Relaxed structures: Pd4Au3Ag2Sn3

In Pd4Au3Ag2Sn3, every Pd atom was replaced by Ni or Pt. Each began in the structure of Pd4Au3Ag2Sn3, and the atoms and the lattice relaxed within its symmetry.

Pd4Au3Ag2Sn3 (P-3m1), unstable to distortion according to a learned potential, relaxed in PBEsol (VASP):
{"group": "P-3m1", "cell": {"a": 4.59, "c": 11.278}, "sites": [["Ag", "2d", "1/3", "2/3", 0.0762], ["Au", "1a", 0, 0, 0], ["Au", "2d", "1/3", "2/3", 0.3294], ["Pd", "2c", 0, 0, 0.2498], ["Pd", "2d", "1/3", "2/3", 0.5744], ["Sn", "1b", 0, 0, 0.5], ["Sn", "2d", "1/3", "2/3", 0.8153]]}

Ni4Au3Ag2Sn3 (P-3m1), held on the lattice of Pd4Au3Ag2Sn3, relaxed in PBEsol (VASP):
{"group": "P-3m1", "cell": {"a": 4.59, "c": 11.278}, "sites": [["Ag", "2d", "1/3", "2/3", 0.0798], ["Au", "1a", 0, 0, 0], ["Au", "2d", "1/3", "2/3", 0.3358], ["Ni", "2c", 0, 0, 0.2543], ["Ni", "2d", "1/3", "2/3", 0.5655], ["Sn", "1b", 0, 0, 0.5], ["Sn", "2d", "1/3", "2/3", 0.7978]]}
